Computed properties of Hf7Mo (P4/mmm)

Hf7Mo was built from Ta7Mo (P4/mmm) by replacing Ta by Hf.

How was it computed?
r2SCAN: meta-GGA DFT (VASP), gave the structure
PBEsol: plane-wave DFT (VASP), relaxed for itself

Computing times, on virtual CPUs of a shared AMD EPYC server
Method | k-points | One run
r2SCAN (VASP) | 8×8×6 | not given
r2SCAN (GPAW) | 8×8×6 | 4.9 min on 8 CPUs
PBEsol (VASP) | 8×8×6 | not given
mBEEF (VASP) | 8×8×6 | not given
PBEsol+DMFT (w2dynamics) | 8×8×6 | not given
One run is the wall time to compute the 8-atom cell from scratch, at fixed geometry with those k-points, plus any analysis of its bands, orbitals and charges, which differs between methods. DMFT's k-points and times are for primitive cells, which can have fewer atoms, and one run covers its bands and all the iterations of its loop.

A machine-learned potential finds that this structure, once disturbed, distorts and gains at least 45 meV per atom. The density of states is a broadened average over interpolated bands, and can be 20% or more from the value at the Fermi level itself.

Where are the atoms?
The crystal is tetragonal, P4/mmm (No. 123), with a = 4.860 Å, c = 7.121 Å. Its sites are Mo 1d (1/2, 1/2, 1/2); Hf 1a (0, 0, 0), 1b (0, 0, 1/2), 1c (1/2, 1/2, 0), 4i (0, 1/2, 0.274).

What does the calculation predict?
Property | Method and value
Formation energy (eV/atom) | r2SCAN gives 0.147, PBEsol gives 0.112
Volume per atom (Å³) | r2SCAN gives 21.03, PBEsol gives 20.32
Density of states at E_F (states/eV per atom) | r2SCAN gives 1.54, PBEsol gives 1.52

It has no band gap in r2SCAN, and the states at the Fermi level are mainly Hf d. The machine-learned potential PET-OMAD-S has no result, as it relaxes the crystal to another structure. Dynamical mean-field theory (PBEsol+DMFT in w2dynamics; U = 3.2 eV and J = 0.53 eV on Mo d) describes the paramagnet at 600 K. Such results depend on U and J. The paramagnet is a Fermi liquid. It has a mass enhancement of 1.0 and no large unscreened d moment.

What is known of its stability?
In r2SCAN it is unstable against its elements.